Tetragonal CsKSe from first principles

CsKSe was built from CsKS (P42/mmc) by replacing S by Se.

Structure relaxed by HSE06 in the program VASP. Also run on that structure: r2SCAN+rVV10 (VASP). Relaxed separately: r2SCAN (VASP) and the machine-learned potential MACE-MPA-0.

Computing times, on virtual CPUs of a shared Intel Xeon server
Method | k-points | One run
HSE06 (VASP) | 3×3×2 | 6.6 min on 1 CPU
r2SCAN (VASP) | 5×5×3 | 2.5 min on 1 CPU
r2SCAN+rVV10 (VASP) | 5×5×3 | 3.9 min on 1 CPU
RS-DDH (VASP) | 3×3×2 | 2.5 min on 2 CPUs
MACE-MPA-0 | n/a | under 1 s on 1 CPU
One run is the wall time to compute the 6-atom cell from scratch, at fixed geometry with those k-points, plus any analysis of its bands, orbitals and charges, which differs between methods. One run of RS-DDH (VASP) leaves out the run for its permittivity. Semilocal runs correct the energies, forces and stresses of HSE06 (VASP) for a coarse k-mesh, and a single run's time leaves them out.

The HSE06 k-mesh is coarse, which can put its gap about 0.05 eV off.

The crystal is tetragonal (P42/mmc). Its primitive cell in JSON:
{"lattice_angstrom": [[5.7631, 0.0, 0.0], [0.0, 5.7631, 0.0], [0.0, 0.0, 8.1324]], "species": ["Se", "Se", "K", "K", "Cs", "Cs"], "fractional": [[0.0, 0.5, 0.0], [0.5, 0.0, 0.5], [0.5, 0.5, 0.25], [0.5, 0.5, 0.75], [0.0, 0.0, 0.25], [0.0, 0.0, 0.75]]}

At 0 K, HSE06 finds no imaginary vibration at the zone centre.

Property | Method and value
Band gap (eV) | HSE06 gives 2.39, r2SCAN gives 1.90, r2SCAN+rVV10 gives 1.77
Formation energy (eV/atom) | HSE06 gives −1.147, r2SCAN gives −1.244, MACE-MPA-0 gives −1.070
Volume per atom (Å³) | HSE06 gives 45.02, r2SCAN gives 44.93, MACE-MPA-0 gives 46.77
Bulk modulus (GPa) | MACE-MPA-0 gives 19
Harmonic-mean electron mass (m_e) | r2SCAN gives 0.350
Harmonic-mean hole mass (m_e) | r2SCAN gives 2.00
Shear modulus (GPa) | MACE-MPA-0 gives 10
Debye temperature from elasticity (K) | MACE-MPA-0 gives 166

In HSE06 the gap is indirect; the conduction edge is mainly Se s, K s and Cs s. The hybrid RS-DDH in the program VASP disagrees on the band gap, giving 3.24 eV. PBEsol in the program Quantum ESPRESSO disagrees on the Debye temperature from elasticity, giving 119 K.